Relaxed structures: La2Pt2CuAuZn4

A uniaxial stress strained La2Pt2CuAuZn4 along [110]. Positive strain is tensile. The atoms and the rest of the lattice relaxed, so that the only stress is the imposed one.

La2Pt2CuAuZn4 (P-4m2), relaxed in r2SCAN (VASP):
{"group": "P-4m2", "cell": {"a": 4.168, "c": 11.179}, "sites": [["Au", "1b", 0.5, 0.5, 0], ["Cu", "1a", 0, 0, 0], ["La", "2g", 0, 0.5, 0.2565], ["Pt", "2g", 0, 0.5, 0.6399], ["Zn", "1c", 0.5, 0.5, 0.5], ["Zn", "1d", 0, 0, 0.5], ["Zn", "2g", 0, 0.5, 0.8697]]}

La2Pt2CuAuZn4 (P-4m2), relaxed in PBEsol (VASP):
{"group": "P-4m2", "cell": {"a": 4.087, "c": 11.308}, "sites": [["Au", "1b", 0.5, 0.5, 0], ["Cu", "1a", 0, 0, 0], ["La", "2g", 0, 0.5, 0.259], ["Pt", "2g", 0, 0.5, 0.642], ["Zn", "1c", 0.5, 0.5, 0.5], ["Zn", "1d", 0, 0, 0.5], ["Zn", "2g", 0, 0.5, 0.8676]]}

La2Pt2CuAuZn4 (P-4m2), +0.75% uniaxial strain along [110], relaxed in r2SCAN (VASP):
{"group": "C222", "cell": {"a": 5.854, "b": 5.939, "c": 11.174}, "sites": [["Au", "2b", 0, 0.5, 0], ["Cu", "2a", 0, 0, 0], ["La", "4k", 0.25, 0.25, 0.7435], ["Pt", "4k", 0.25, 0.25, 0.3601], ["Zn", "2c", 0, 0.5, 0.5], ["Zn", "2d", 0, 0, 0.5], ["Zn", "4k", 0.25, 0.25, 0.1302]]}

La2Pt2CuAuZn4 (P-4m2), +1.5% uniaxial strain along [110], relaxed in r2SCAN (VASP):
{"group": "C222", "cell": {"a": 5.829, "b": 5.983, "c": 11.146}, "sites": [["Au", "2b", 0, 0.5, 0], ["Cu", "2a", 0, 0, 0], ["La", "4k", 0.25, 0.25, 0.7436], ["Pt", "4k", 0.25, 0.25, 0.3603], ["Zn", "2c", 0, 0.5, 0.5], ["Zn", "2d", 0, 0, 0.5], ["Zn", "4k", 0.25, 0.25, 0.1301]]}

La2Pt2CuAuZn4 (P-4m2), +1.5% uniaxial strain along [110], relaxed in PBEsol (VASP):
{"group": "C222", "cell": {"a": 5.752, "b": 5.866, "c": 11.218}, "sites": [["Au", "2b", 0, 0.5, 0], ["Cu", "2a", 0, 0, 0], ["La", "4k", 0.25, 0.25, 0.7414], ["Pt", "4k", 0.25, 0.25, 0.3585], ["Zn", "2c", 0, 0.5, 0.5], ["Zn", "2d", 0, 0, 0.5], ["Zn", "4k", 0.25, 0.25, 0.1318]]}

La2Pt2CuAuZn4 (P-4m2), +2.25% uniaxial strain along [110], relaxed in r2SCAN (VASP):
{"group": "C222", "cell": {"a": 5.81, "b": 6.027, "c": 11.111}, "sites": [["Au", "2b", 0, 0.5, 0], ["Cu", "2a", 0, 0, 0], ["La", "4k", 0.25, 0.25, 0.7437], ["Pt", "4k", 0.25, 0.25, 0.3606], ["Zn", "2c", 0, 0.5, 0.5], ["Zn", "2d", 0, 0, 0.5], ["Zn", "4k", 0.25, 0.25, 0.13]]}

La2Pt2CuAuZn4 (P-4m2), +2.25% uniaxial strain along [110], relaxed in PBEsol (VASP):
{"group": "C222", "cell": {"a": 5.737, "b": 5.909, "c": 11.174}, "sites": [["Au", "2b", 0, 0.5, 0], ["Cu", "2a", 0, 0, 0], ["La", "4k", 0.25, 0.25, 0.7416], ["Pt", "4k", 0.25, 0.25, 0.3588], ["Zn", "2c", 0, 0.5, 0.5], ["Zn", "2d", 0, 0, 0.5], ["Zn", "4k", 0.25, 0.25, 0.1315]]}

La2Pt2CuAuZn4 (P-4m2), +2.25% uniaxial strain along [110], other dimensions held, relaxed in r2SCAN (VASP):
{"group": "C222", "cell": {"a": 5.894, "b": 6.027, "c": 11.18}, "sites": [["Au", "2b", 0, 0.5, 0], ["Cu", "2a", 0, 0, 0], ["La", "4k", 0.25, 0.25, 0.7428], ["Pt", "4k", 0.25, 0.25, 0.3608], ["Zn", "2c", 0, 0.5, 0.5], ["Zn", "2d", 0, 0, 0.5], ["Zn", "4k", 0.25, 0.25, 0.1298]]}

La2Pt2CuAuZn4 (P-4m2), +2.25% uniaxial strain along [110], other dimensions held, relaxed in PBEsol (VASP):
{"group": "C222", "cell": {"a": 5.779, "b": 5.909, "c": 11.308}, "sites": [["Au", "2b", 0, 0.5, 0], ["Cu", "2a", 0, 0, 0], ["La", "4k", 0.25, 0.25, 0.7402], ["Pt", "4k", 0.25, 0.25, 0.3586], ["Zn", "2c", 0, 0.5, 0.5], ["Zn", "2d", 0, 0, 0.5], ["Zn", "4k", 0.25, 0.25, 0.1317]]}
